Monoclinic AuGaSeS from first principles

This crystal was derived from AuGaSe2 (I-42m) by replacing 50% of the Se by S in an ordered pattern.

How was it computed?
Structure relaxed by r2SCAN in our DFT code. Also run on that structure: the hybrid HSE06 (our DFT code). Relaxed separately: PBEsol (our DFT code) and the machine-learned potential SevenNet-l3i5.

Computing times, on virtual CPUs of a shared AMD EPYC server
Method | k-points | One run
r2SCAN (our DFT code) | 4×4×4 | 77 s on 1 CPU
PBEsol (our DFT code) | 4×4×4 | 30 s on 1 CPU
r2SCAN+D3(BJ) (our DFT code) | 4×4×4 | 34 s on 1 CPU
TASK (GPAW) | 4×4×4 | not given
RS-DDH (VASP) | 3×3×3 | not given
HSE06 (our DFT code) | 3×3×3 | 82 s on 1 CPU
SevenNet-l3i5 | n/a | under 1 s on 1 CPU
One run is the wall time to compute the 8-atom cell from scratch, at fixed geometry with those k-points, plus any analysis of its bands, orbitals and charges, which differs between methods. One run of RS-DDH (VASP) leaves out the run for its permittivity.

The formation energy's elemental references include the S8 molecule.

Where are the atoms?
{"space_group": "C2 (No. 5)", "abc_angstrom": [14.288, 5.501, 5.518], "angles": [90, 111.37, 90], "sites": [["Ga", "4c", 0.2501, 0.4986, 0.2449], ["S", "4c", 0.3497, 0.7918, 0.1374], ["Se", "4c", 0.3631, 0.2024, 0.5618], ["Au", "4c", 0.107, 0.0073, 0.1074]]}

Ga has 2 S at 2.36 and 2 Se at 2.50 Å.

What does the calculation predict?
Property | r2SCAN | HSE06 | PBEsol | SevenNet-l3i5
Band gap (eV) | 1.83 | 2.48 | 1.56 | n/a
Formation energy (eV/atom) | −0.450 | n/a | −0.347 | −0.391
Volume per atom (Å³) | 25.24 | n/a | 24.40 | 26.25
Mean static permittivity | 9.2 | n/a | 10.4 | n/a
Bulk modulus (GPa) | n/a | n/a | 32 | 22
Harmonic-mean electron mass (m_e) | 0.626 | n/a | 0.668 | n/a
Harmonic-mean hole mass (m_e) | 0.62 | n/a | 0.57 | n/a

In r2SCAN the gap is indirect; the valence edge is mainly Se p, S p and Au d.

What is known of its stability?
At 0 K, r2SCAN finds no imaginary vibration at the zone centre.